Relaxed structures: Ba2LaCu3O7

In Ba2LaCu3O7, one O atom in 14 (site 4 of 4) was replaced by N or S. All runs used one cell of 26 atoms, in which the atoms and the lattice relaxed.

Ba2LaCu3O7 (Pmmm), relaxed in PBE (Quantum ESPRESSO):
{"group": "Pmmm", "cell": {"a": 3.911, "b": 3.969, "c": 11.916}, "sites": [["Ba", "2q", 0, 0, 0.1782], ["Cu", "1f", 0.5, 0.5, 0], ["Cu", "2t", 0.5, 0.5, 0.3436], ["La", "1c", 0, 0, 0.5], ["O", "1b", 0.5, 0, 0], ["O", "2r", 0, 0.5, 0.3678], ["O", "2s", 0.5, 0, 0.3676], ["O", "2t", 0.5, 0.5, 0.1571]]}

N substituting for O (site 4 of 4) in Ba2LaCu3O7 (Pmmm), 1 in 14, relaxed in PBE (Quantum ESPRESSO):
26
Lattice="0 4.0105 3.8593 0 -4.0105 3.8593 11.9544 0 3.8593" pbc="T T T"
O 0.01 0 1.93
O 4.38 0 1.93
O 4.399 -2.005 3.859
Ba 2.115 -0.002 3.859
La 5.965 0.04 3.859
Ba 9.841 0.027 3.859
O 4.391 2.005 3.859
Cu 7.89 -2.005 5.718
O 1.871 -2.005 5.792
Cu 4.087 -2.005 5.78
O 10.076 -2.005 5.77
O 0.01 0 5.789
O 4.38 0 5.789
O 7.606 0 5.789
O 1.871 2.005 5.786
Cu 4.087 2.005 5.798
O 10.076 2.005 5.808
Cu 11.952 2.005 5.8
Cu 7.89 2.005 5.86
O 7.546 -2.005 7.719
Ba 2.115 0.002 7.719
La 5.965 -0.04 7.719
Ba 9.841 -0.027 7.719
N 7.485 2.005 7.719
O 7.606 0 9.648
Cu 11.952 2.005 9.637

S substituting for O (site 4 of 4) in Ba2LaCu3O7 (Pmmm), 1 in 14, relaxed in PBE (Quantum ESPRESSO):
26
Lattice="0 4.0228 3.9688 0 -4.0228 3.9688 12.1353 0 3.9688" pbc="T T T"
Cu 0.046 -2.011 2.017
O 0.036 0 1.984
O 4.421 0 1.984
O 4.433 -2.011 3.969
Ba 2.143 0.009 3.969
Ba 10.141 0.011 3.969
La 5.911 0.085 3.969
O 4.345 2.011 3.969
Cu 8.047 2.011 5.785
O 10.3 2.011 5.842
Cu 0.046 -2.011 5.921
O 1.916 -2.011 5.946
Cu 4.102 -2.011 5.93
O 0.036 0 5.953
O 4.421 0 5.953
O 7.643 0 5.953
O 1.916 2.011 5.961
Cu 4.102 2.011 5.977
Cu 8.047 -2.011 6.122
O 10.3 -2.011 6.065
O 7.456 -2.011 7.938
La 5.911 -0.085 7.938
Ba 2.143 -0.009 7.938
Ba 10.141 -0.011 7.938
S 7.844 2.011 7.938
O 7.643 0 9.922
